Relaxed structures: NdPd2Sn2

A uniaxial stress strained NdPd2Sn2 along [100]. Positive strain is tensile. The atoms and the rest of the lattice relaxed, so that the only stress is the imposed one.

NdPd2Sn2 (I4/mmm), spin-polarized, unstable to distortion according to a learned potential, relaxed in PBEsol (our DFT code) (doubtful):
{"group": "I4/mmm", "cell": {"a": 4.524, "c": 10.875}, "sites": [["Nd", "2a", 0, 0, 0], ["Pd", "4d", 0, 0.5, 0.25], ["Sn", "4e", 0, 0, 0.3713]]}

NdPd2Sn2 (I4/mmm), -1% uniaxial strain along [100], spin-polarized, relaxed in PBEsol (VASP) (doubtful):
{"group": "Immm", "cell": {"a": 4.482, "b": 4.545, "c": 10.886}, "sites": [["Nd", "2a", 0, 0, 0], ["Pd", "4j", 0, 0.5, 0.2521], ["Sn", "4i", 0, 0, 0.3719]]}

NdPd2Sn2 (I4/mmm), -1% uniaxial strain along [100], spin-polarized, relaxed in r2SCAN (VASP) (doubtful: the cells may be in different spin or electronic states, so their differences needn't come from the stated change):
{"group": "Immm", "cell": {"a": 4.558, "b": 4.616, "c": 10.874}, "sites": [["Nd", "2a", 0, 0, 0], ["Pd", "4j", 0, 0.5, 0.252], ["Sn", "4i", 0, 0, 0.37]]}

NdPd2Sn2 (I4/mmm), -3% uniaxial strain along [100], spin-polarized, relaxed in PBEsol (VASP):
{"group": "Immm", "cell": {"a": 4.392, "b": 4.564, "c": 11.033}, "sites": [["Nd", "2a", 0, 0, 0], ["Pd", "4j", 0, 0.5, 0.2559], ["Sn", "4i", 0, 0, 0.3729]]}

NdPd2Sn2 (I4/mmm), -3% uniaxial strain along [100], spin-polarized, relaxed in r2SCAN (VASP) (doubtful: the cells may be in different spin or electronic states, so their differences needn't come from the stated change):
{"group": "Immm", "cell": {"a": 4.466, "b": 4.64, "c": 10.983}, "sites": [["Nd", "2a", 0, 0, 0], ["Pd", "4j", 0, 0.5, 0.2561], ["Sn", "4i", 0, 0, 0.3712]]}

NdPd2Sn2 (I4/mmm), -3% uniaxial strain along [100], other dimensions held, spin-polarized, relaxed in PBEsol (VASP) (doubtful):
{"group": "Immm", "cell": {"a": 4.392, "b": 4.527, "c": 10.866}, "sites": [["Nd", "2a", 0, 0, 0], ["Pd", "4j", 0, 0.5, 0.2547], ["Sn", "4i", 0, 0, 0.3732]]}

NdPd2Sn2 (I4/mmm), -3% uniaxial strain along [100], other dimensions held, spin-polarized, relaxed in r2SCAN (VASP) (doubtful: the cells may be in different spin or electronic states, so their differences needn't come from the stated change):
{"group": "Immm", "cell": {"a": 4.466, "b": 4.604, "c": 10.823}, "sites": [["Nd", "2a", 0, 0, 0], ["Pd", "4j", 0, 0.5, 0.2549], ["Sn", "4i", 0, 0, 0.3714]]}
